Relaxed structures: Zn2MnPN4

In Zn2MnPN4, one P atom in 4 was replaced by Si, Ge or Sn. All runs used one cell of 32 atoms, in which the atoms and the lattice relaxed.

Zn2MnPN4 (Fmm2), spin-polarized, relaxed in r2SCAN:
{"group": "Fmm2", "cell": {"a": 6.325, "b": 6.327, "c": 8.54}, "sites": [["Mn", "4a", 0, 0, 0.9997], ["N", "8c", 0, 0.2179, 0.3936], ["N", "8d", 0.2179, 0, 0.6066], ["P", "4a", 0, 0, 0.5], ["Zn", "8b", 0.25, 0.25, 0.25]]}

Zn2MnPN4 (started in Fmm2), spin-polarized, relaxed in PBEsol:
{"group": "Amm2", "cell": {"a": 6.293, "b": 6.295, "c": 8.504}, "sites": [["Mn", "2a", 0, 0, 0], ["Mn", "2b", 0.5, 0, 0.5008], ["N", "4c", 0.2211, 0, 0.3944], ["N", "4c", 0.2793, 0, 0.8935], ["N", "4d", 0, 0.2209, 0.6061], ["N", "4e", 0.5, 0.2206, 0.1056], ["P", "2a", 0, 0, 0.5004], ["P", "2b", 0.5, 0, 0.9995], ["Zn", "8f", 0.2501, 0.2497, 0.25]]}

Zn2MnPN4 (Fmm2), spin-polarized, relaxed in r2SCAN+rVV10:
{"group": "Fmm2", "cell": {"a": 6.314, "b": 6.316, "c": 8.504}, "sites": [["Mn", "4a", 0, 0, 0.9997], ["N", "8c", 0, 0.2182, 0.3935], ["N", "8d", 0.2183, 0, 0.6067], ["P", "4a", 0, 0, 0.5], ["Zn", "8b", 0.25, 0.25, 0.25]]}

Zn2MnPN4 (Fmm2), spin-polarized, relaxed in PBE0:
{"group": "Fmm2", "cell": {"a": 6.326, "b": 6.327, "c": 8.565}, "sites": [["Mn", "4a", 0, 0, 0.0001], ["N", "8c", 0, 0.2179, 0.3945], ["N", "8d", 0.2179, 0, 0.6055], ["P", "4a", 0, 0, 0.5], ["Zn", "8b", 0.25, 0.25, 0.25]]}

Zn2MnPN4 (Fmm2), spin-polarized, relaxed in HSE06:
{"group": "Fmm2", "cell": {"a": 6.328, "b": 6.329, "c": 8.567}, "sites": [["Mn", "4a", 0, 0, 0.0001], ["N", "8c", 0, 0.2178, 0.3944], ["N", "8d", 0.2178, 0, 0.6056], ["P", "4a", 0, 0, 0.5], ["Zn", "8b", 0.25, 0.25, 0.25]]}

Si substituting for P in Zn2MnPN4 (Fmm2), 1 in 4, spin-polarized, relaxed in r2SCAN:
{"group": "Imm2", "cell": {"a": 6.306, "b": 12.601, "c": 8.626}, "sites": [["Mn", "2a", 0, 0, 0.9994], ["Mn", "2b", 0, 0.5, 0.9992], ["Mn", "4d", 0, 0.249, 0.4992], ["N", "4c", 0.2186, 0.5, 0.3928], ["N", "4c", 0.2308, 0, 0.3896], ["N", "4d", 0, 0.116, 0.6103], ["N", "4d", 0, 0.1411, 0.1067], ["N", "4d", 0, 0.3596, 0.1077], ["N", "4d", 0, 0.3902, 0.6036], ["N", "8e", 0.219, 0.2509, 0.8952], ["P", "2b", 0, 0.5, 0.4982], ["P", "4d", 0, 0.2506, 0.0014], ["Si", "2a", 0, 0, 0.4997], ["Zn", "8e", 0.248, 0.3756, 0.7493], ["Zn", "8e", 0.2492, 0.1261, 0.7507]]}

Si substituting for P in Zn2MnPN4 (Fmm2), 1 in 4, spin-polarized, relaxed in PBEsol:
{"group": "Imm2", "cell": {"a": 6.273, "b": 12.528, "c": 8.592}, "sites": [["Mn", "2a", 0, 0, 0.0003], ["Mn", "2b", 0, 0.5, 0.0006], ["Mn", "4d", 0, 0.2494, 0.5012], ["N", "4c", 0.2217, 0.5, 0.6065], ["N", "4c", 0.2348, 0, 0.6093], ["N", "4d", 0, 0.1178, 0.3907], ["N", "4d", 0, 0.1397, 0.8937], ["N", "4d", 0, 0.3613, 0.8928], ["N", "4d", 0, 0.3885, 0.3969], ["N", "8e", 0.2219, 0.2508, 0.1043], ["P", "2b", 0, 0.5, 0.5017], ["P", "4d", 0, 0.2506, 0.9987], ["Si", "2a", 0, 0, 0.5003], ["Zn", "8e", 0.2481, 0.3754, 0.2506], ["Zn", "8e", 0.249, 0.126, 0.2494]]}

Si substituting for P in Zn2MnPN4 (Fmm2), 1 in 4, spin-polarized, relaxed in r2SCAN+rVV10:
{"group": "Imm2", "cell": {"a": 6.296, "b": 12.576, "c": 8.594}, "sites": [["Mn", "2a", 0, 0, 0.9995], ["Mn", "2b", 0, 0.5, 0.9995], ["Mn", "4d", 0, 0.2491, 0.4989], ["N", "4c", 0.219, 0.5, 0.3927], ["N", "4c", 0.2312, 0, 0.3896], ["N", "4d", 0, 0.1161, 0.6104], ["N", "4d", 0, 0.141, 0.1069], ["N", "4d", 0, 0.3598, 0.1079], ["N", "4d", 0, 0.39, 0.6037], ["N", "8e", 0.2192, 0.2509, 0.8951], ["P", "2b", 0, 0.5, 0.4981], ["P", "4d", 0, 0.2506, 0.0014], ["Si", "2a", 0, 0, 0.4996], ["Zn", "8e", 0.248, 0.3756, 0.7493], ["Zn", "8e", 0.2491, 0.1261, 0.7507]]}

Ge substituting for P in Zn2MnPN4 (Fmm2), 1 in 4, spin-polarized, relaxed in r2SCAN:
{"group": "Imm2", "cell": {"a": 6.322, "b": 12.695, "c": 8.643}, "sites": [["Ge", "2a", 0, 0, 0.502], ["Mn", "2a", 0, 0, 0.0004], ["Mn", "2b", 0, 0.5, 0.004], ["Mn", "4d", 0, 0.2506, 0.4979], ["N", "4c", 0.2189, 0.5, 0.3921], ["N", "4c", 0.2484, 0, 0.3843], ["N", "4d", 0, 0.122, 0.6158], ["N", "4d", 0, 0.1421, 0.1073], ["N", "4d", 0, 0.3607, 0.1067], ["N", "4d", 0, 0.3909, 0.6007], ["N", "8e", 0.218, 0.2517, 0.8958], ["P", "2b", 0, 0.5, 0.4974], ["P", "4d", 0, 0.2509, 0.001], ["Zn", "8e", 0.2446, 0.3737, 0.7468], ["Zn", "8e", 0.2496, 0.3729, 0.2536]]}

Ge substituting for P in Zn2MnPN4 (Fmm2), 1 in 4, spin-polarized, relaxed in PBEsol:
{"group": "Imm2", "cell": {"a": 6.3, "b": 12.621, "c": 8.596}, "sites": [["Ge", "2a", 0, 0, 0.5011], ["Mn", "2a", 0, 0, 0.9997], ["Mn", "2b", 0, 0.5, 0.0037], ["Mn", "4d", 0, 0.251, 0.4974], ["N", "4c", 0.2217, 0.5, 0.3929], ["N", "4c", 0.2499, 0.5, 0.8852], ["N", "4d", 0, 0.1243, 0.6151], ["N", "4d", 0, 0.1401, 0.1061], ["N", "4d", 0, 0.3613, 0.1072], ["N", "4d", 0, 0.3891, 0.6008], ["N", "8e", 0.2211, 0.2517, 0.8963], ["P", "2b", 0, 0.5, 0.4974], ["P", "4d", 0, 0.2509, 0.0013], ["Zn", "8e", 0.2457, 0.3739, 0.7469], ["Zn", "8e", 0.2491, 0.3729, 0.2533]]}

Ge substituting for P in Zn2MnPN4 (Fmm2), 1 in 4, spin-polarized, relaxed in r2SCAN+rVV10:
{"group": "Imm2", "cell": {"a": 6.311, "b": 12.672, "c": 8.608}, "sites": [["Ge", "2a", 0, 0, 0.5019], ["Mn", "2a", 0, 0, 0.0004], ["Mn", "2b", 0, 0.5, 0.0046], ["Mn", "4d", 0, 0.2507, 0.4976], ["N", "4c", 0.2193, 0.5, 0.3919], ["N", "4c", 0.2488, 0, 0.3843], ["N", "4d", 0, 0.1221, 0.6158], ["N", "4d", 0, 0.1419, 0.1074], ["N", "4d", 0, 0.3607, 0.107], ["N", "4d", 0, 0.3907, 0.6008], ["N", "8e", 0.2182, 0.2517, 0.8956], ["P", "2b", 0, 0.5, 0.4974], ["P", "4d", 0, 0.2509, 0.001], ["Zn", "8e", 0.2446, 0.3737, 0.7468], ["Zn", "8e", 0.2496, 0.373, 0.2536]]}

Sn substituting for P in Zn2MnPN4 (Fmm2), 1 in 4, spin-polarized, relaxed in r2SCAN:
{"group": "Imm2", "cell": {"a": 6.381, "b": 12.776, "c": 8.702}, "sites": [["Mn", "2a", 0, 0, 0.9998], ["Mn", "2b", 0, 0.5, 0.0044], ["Mn", "4d", 0, 0.2525, 0.4946], ["N", "4c", 0.2177, 0.5, 0.3893], ["N", "4c", 0.2315, 0.5, 0.875], ["N", "4d", 0, 0.1342, 0.6266], ["N", "4d", 0, 0.1434, 0.1093], ["N", "4d", 0, 0.3609, 0.1078], ["N", "4d", 0, 0.3911, 0.5961], ["N", "8e", 0.2175, 0.2532, 0.8987], ["P", "2b", 0, 0.5, 0.4934], ["P", "4d", 0, 0.2515, 0.003], ["Sn", "2a", 0, 0, 0.5028], ["Zn", "8e", 0.2402, 0.3718, 0.7429], ["Zn", "8e", 0.2458, 0.3705, 0.2574]]}

Sn substituting for P in Zn2MnPN4 (Fmm2), 1 in 4, spin-polarized, relaxed in PBEsol:
{"group": "Imm2", "cell": {"a": 6.352, "b": 12.708, "c": 8.658}, "sites": [["Mn", "2a", 0, 0, 0.0002], ["Mn", "2b", 0, 0.5, 0.0044], ["Mn", "4d", 0, 0.2531, 0.4945], ["N", "4c", 0.2206, 0.5, 0.3902], ["N", "4c", 0.2281, 0.5, 0.8757], ["N", "4d", 0, 0.1365, 0.6259], ["N", "4d", 0, 0.1418, 0.1085], ["N", "4d", 0, 0.362, 0.1076], ["N", "4d", 0, 0.3897, 0.5963], ["N", "8e", 0.2201, 0.2532, 0.8988], ["P", "2b", 0, 0.5, 0.4935], ["P", "4d", 0, 0.2514, 0.0029], ["Sn", "2a", 0, 0, 0.5031], ["Zn", "8e", 0.2414, 0.3715, 0.7428], ["Zn", "8e", 0.2452, 0.3707, 0.2574]]}

Sn substituting for P in Zn2MnPN4 (Fmm2), 1 in 4, spin-polarized, relaxed in r2SCAN+rVV10:
{"group": "Imm2", "cell": {"a": 6.37, "b": 12.75, "c": 8.667}, "sites": [["Mn", "2a", 0, 0, 0.9998], ["Mn", "2b", 0, 0.5, 0.0051], ["Mn", "4d", 0, 0.2524, 0.4941], ["N", "4c", 0.2182, 0.5, 0.3893], ["N", "4c", 0.2309, 0.5, 0.875], ["N", "4d", 0, 0.1342, 0.6267], ["N", "4d", 0, 0.1431, 0.1093], ["N", "4d", 0, 0.3609, 0.1083], ["N", "4d", 0, 0.3909, 0.5961], ["N", "8e", 0.2175, 0.2533, 0.8985], ["P", "2b", 0, 0.5, 0.4936], ["P", "4d", 0, 0.2515, 0.003], ["Sn", "2a", 0, 0, 0.5027], ["Zn", "8e", 0.2402, 0.3717, 0.7428], ["Zn", "8e", 0.2459, 0.3705, 0.2575]]}
